Relaxed structures: MnAlGe

Films of MnAlGe with (001) faces were cut to different thicknesses. Each has the bulk's composition, and bare surfaces. The in-plane lattice was held at the bulk's, and all atoms relaxed.

The (001) surface of MnAlGe (P4/nmm), 5.8 Å film, spin-polarized, relaxed in PBEsol (VASP):
6
Lattice="3.8497 0 0 0 3.8497 0 0 0 16.4144" pbc="T T F"
Ge 1.925 0 6.38
Al 0 1.925 6.502
Mn 0 0 8.207
Mn 1.925 1.925 8.207
Al 1.925 0 9.912
Ge 0 1.925 10.034

The (001) surface of MnAlGe (P4/nmm), 11.7 Å film, spin-polarized, relaxed in PBEsol (VASP):
12
Lattice="3.8497 0 0 0 3.8497 0 0 0 22.2399" pbc="T T F"
Ge 1.925 0 6.388
Al 0 1.925 6.438
Mn 0 0 8.186
Mn 1.925 1.925 8.186
Ge 0 1.925 9.808
Al 1.925 0 9.906
Al 0 1.925 12.334
Ge 1.925 0 12.432
Mn 0 0 14.054
Mn 1.925 1.925 14.054
Al 1.925 0 15.802
Ge 0 1.925 15.852

The (001) surface of MnAlGe (P4/nmm), 17.5 Å film, spin-polarized, relaxed in PBEsol (VASP):
18
Lattice="3.8497 0 0 0 3.8497 0 0 0 28.0654" pbc="T T F"
Ge 1.925 0 6.367
Al 0 1.925 6.428
Mn 0 0 8.177
Mn 1.925 1.925 8.177
Ge 0 1.925 9.797
Al 1.925 0 9.897
Al 0 1.925 12.312
Ge 1.925 0 12.426
Mn 0 0 14.033
Mn 1.925 1.925 14.033
Ge 0 1.925 15.64
Al 1.925 0 15.754
Al 0 1.925 18.168
Ge 1.925 0 18.268
Mn 0 0 19.888
Mn 1.925 1.925 19.888
Al 1.925 0 21.638
Ge 0 1.925 21.698
